Computed properties of Fe2Pt3PdNi2 (Pmm2)

The starting structure is that of Ni3Fe (Pm-3m), with 1/2 of the Ni replaced by Pt and 1/6 of the Ni replaced by Pd in one ordered arrangement.

We optimised the atoms and lattice with plane-wave PBE in VASP, keeping the symmetry. We then ran r2SCAN (VASP) on the result. For comparison we relaxed it with the machine-learned potential SevenNet-0.

Computing times, on virtual CPUs of a shared server
Method | k-points | One run
PBE (VASP) | 10×10×5 | 1.8 min on 12 CPUs
r2SCAN (VASP) | 10×10×5 | 9.8 min on 16 CPUs
SevenNet-0 | n/a | under 1 s on 1 CPU
One run is the wall time to compute the 8-atom cell from scratch, at fixed geometry with those k-points, plus any analysis of its bands, orbitals and charges, which differs between methods.

The density of states is a broadened average over interpolated bands, and can be 20% or more from the value at the Fermi level itself. Bulk Fe2Pt3PdNi2 was computed with parallel spins. At its relaxed geometry under PBE, one antiparallel start ends about 20 meV per magnetic atom higher, and no other order was tried.

Orthorhombic, Pmm2 (No. 25), with a = 3.773 Å, b = 3.839 Å, c = 7.564 Å
Fe 1a (0, 0, 0.006), 1a (0, 0, 0.494)
Ni 1b (0, 1/2, 0.259), 1d (1/2, 1/2, 0.494)
Pd 1b (0, 1/2, 0.738)
Pt 1c (1/2, 0, 0.739), 1d (1/2, 1/2, 0.007), 1c (1/2, 0, 0.262)

Formation energy (eV/atom): PBE gives −0.163, SevenNet-0 gives −0.087
Spin moment per atom (μB): PBE gives 1.16, r2SCAN gives 1.26
Volume per atom (Å³): PBE gives 13.70, SevenNet-0 gives 13.58
Bulk modulus (GPa): SevenNet-0 gives 180
Density of states within 0.4 eV of E_F (states/eV per atom): PBE gives 0.97, r2SCAN gives 0.65

It has no band gap in PBE, and the states at the Fermi level are mainly Fe d, Ni d and Pt d.

At 0 K, SevenNet-0 finds no imaginary vibration in a supercell of 32 atoms.